Relaxed structures: InVO4

The crystal structure of InVO4 was changed from C2/m to Cmcm or P2/c. The composition was held, and the atoms and the lattice relaxed within each structure's symmetry.

InVO4 (C2/m), relaxed in PBEsol (VASP):
{"group": "C2/m", "cell": {"a": 10.316, "b": 9.437, "c": 7.067, "beta": 104.87}, "sites": [["In", "4h", 0, 0.1872, 0.5], ["In", "4i", 0.2113, 0, 0.8684], ["O", "4i", 0.1409, 0, 0.539], ["O", "4i", 0.2076, 0, 0.1626], ["O", "8j", 0.048, 0.1551, 0.8129], ["O", "8j", 0.1325, 0.3499, 0.1084], ["O", "8j", 0.1398, 0.3511, 0.5245], ["V", "4g", 0, 0.2516, 0], ["V", "4i", 0.2266, 0.5, 0.5939]]}

InVO4 (Cmcm), relaxed in PBEsol (VASP):
{"group": "Cmcm", "cell": {"a": 5.745, "b": 8.547, "c": 6.648}, "sites": [["In", "4a", 0, 0, 0], ["O", "8f", 0, 0.2475, 0.0454], ["O", "8g", 0.243, 0.0249, 0.75], ["V", "4c", 0, 0.3596, 0.25]]}
